Relaxed structures: SnWO5

A uniaxial stress strained SnWO5 along [010]. Positive strain is tensile. Indices refer to the conventional cell of the ordered crystal (Cc). The atoms and the rest of the lattice relaxed, so that the only stress is the imposed one.

SnWO5 (Cc), relaxed in PBEsol (GPAW):
{"group": "Cc", "cell": {"a": 13.022, "b": 4.844, "c": 5.503, "beta": 105.2}, "sites": [["O", "4a", 0.1019, 0.3922, 0.4292], ["O", "4a", 0.2142, 0.0917, 0.1254], ["O", "4a", 0.3054, 0.4368, 0.8864], ["O", "4a", 0.3903, 0.0484, 0.5233], ["O", "4a", 0.4887, 0.3896, 0.2588], ["Sn", "4a", 0.1402, 0.2639, 0.7753], ["W", "4a", 0.3593, 0.2577, 0.2516]]}

SnWO5 (Cc), -1% uniaxial strain along [010], relaxed in r2SCAN (VASP):
{"group": "Cc", "cell": {"a": 13.056, "b": 4.8, "c": 5.547, "beta": 105.21}, "sites": [["O", "4a", 0.1023, 0.3954, 0.4327], ["O", "4a", 0.2143, 0.0894, 0.1253], ["O", "4a", 0.3045, 0.4354, 0.8848], ["O", "4a", 0.3914, 0.0501, 0.5244], ["O", "4a", 0.4885, 0.3942, 0.2574], ["Sn", "4a", 0.1396, 0.2611, 0.7751], ["W", "4a", 0.3594, 0.2574, 0.2502]]}

SnWO5 (Cc), -1% uniaxial strain along [010], relaxed in PBEsol (GPAW):
{"group": "Cc", "cell": {"a": 13.038, "b": 4.795, "c": 5.524, "beta": 105.13}, "sites": [["O", "4a", 0.1015, 0.3924, 0.4308], ["O", "4a", 0.2145, 0.0905, 0.1263], ["O", "4a", 0.3049, 0.4357, 0.886], ["O", "4a", 0.3909, 0.0485, 0.5226], ["O", "4a", 0.4885, 0.3927, 0.2577], ["Sn", "4a", 0.1401, 0.2624, 0.7759], ["W", "4a", 0.3595, 0.258, 0.2507]]}

SnWO5 (Cc), -2% uniaxial strain along [010], relaxed in r2SCAN (VASP):
{"group": "Cc", "cell": {"a": 13.076, "b": 4.752, "c": 5.568, "beta": 105.13}, "sites": [["O", "4a", 0.102, 0.3954, 0.4345], ["O", "4a", 0.2146, 0.0884, 0.1261], ["O", "4a", 0.3041, 0.4345, 0.8845], ["O", "4a", 0.3919, 0.0503, 0.5236], ["O", "4a", 0.4883, 0.3971, 0.2562], ["Sn", "4a", 0.1396, 0.2598, 0.7759], ["W", "4a", 0.3596, 0.2577, 0.2492]]}

SnWO5 (Cc), -2% uniaxial strain along [010], relaxed in PBEsol (GPAW):
{"group": "Cc", "cell": {"a": 13.057, "b": 4.747, "c": 5.545, "beta": 105.06}, "sites": [["O", "4a", 0.1012, 0.3925, 0.4326], ["O", "4a", 0.2147, 0.0895, 0.127], ["O", "4a", 0.3045, 0.4347, 0.8856], ["O", "4a", 0.3914, 0.0487, 0.5218], ["O", "4a", 0.4883, 0.3957, 0.2565], ["Sn", "4a", 0.1401, 0.261, 0.7767], ["W", "4a", 0.3598, 0.2584, 0.2498]]}

SnWO5 (Cc), -3% uniaxial strain along [010], relaxed in r2SCAN (VASP):
{"group": "Cc", "cell": {"a": 13.097, "b": 4.703, "c": 5.589, "beta": 105.04}, "sites": [["O", "4a", 0.1017, 0.3954, 0.4364], ["O", "4a", 0.2149, 0.0875, 0.1268], ["O", "4a", 0.3037, 0.4337, 0.8842], ["O", "4a", 0.3924, 0.0505, 0.5226], ["O", "4a", 0.488, 0.4, 0.255], ["Sn", "4a", 0.1395, 0.2584, 0.7768], ["W", "4a", 0.3599, 0.2579, 0.2481]]}

SnWO5 (Cc), -3% uniaxial strain along [010], relaxed in PBEsol (GPAW):
{"group": "Cc", "cell": {"a": 13.078, "b": 4.698, "c": 5.566, "beta": 104.97}, "sites": [["O", "4a", 0.1009, 0.3925, 0.4346], ["O", "4a", 0.215, 0.0886, 0.1277], ["O", "4a", 0.304, 0.4339, 0.8853], ["O", "4a", 0.392, 0.0488, 0.5208], ["O", "4a", 0.488, 0.3987, 0.2552], ["Sn", "4a", 0.1401, 0.2596, 0.7776], ["W", "4a", 0.36, 0.2587, 0.2488]]}

SnWO5 (Cc), -3% uniaxial strain along [010], other dimensions held, relaxed in r2SCAN (VASP):
{"group": "Cc", "cell": {"a": 13.039, "b": 4.703, "c": 5.526, "beta": 105.29}, "sites": [["O", "4a", 0.1007, 0.3935, 0.4297], ["O", "4a", 0.2147, 0.0883, 0.1278], ["O", "4a", 0.3035, 0.4309, 0.8835], ["O", "4a", 0.3934, 0.0536, 0.5293], ["O", "4a", 0.4884, 0.4027, 0.256], ["Sn", "4a", 0.1391, 0.2577, 0.7739], ["W", "4a", 0.3602, 0.2585, 0.2498]]}

SnWO5 (Cc), -3% uniaxial strain along [010], other dimensions held, relaxed in PBEsol (GPAW):
{"group": "Cc", "cell": {"a": 13.022, "b": 4.698, "c": 5.502, "beta": 105.18}, "sites": [["O", "4a", 0.0999, 0.3905, 0.4277], ["O", "4a", 0.2149, 0.0895, 0.1289], ["O", "4a", 0.3039, 0.4307, 0.8843], ["O", "4a", 0.393, 0.0521, 0.5278], ["O", "4a", 0.4884, 0.4014, 0.2558], ["Sn", "4a", 0.1396, 0.2589, 0.7747], ["W", "4a", 0.3604, 0.2593, 0.2508]]}
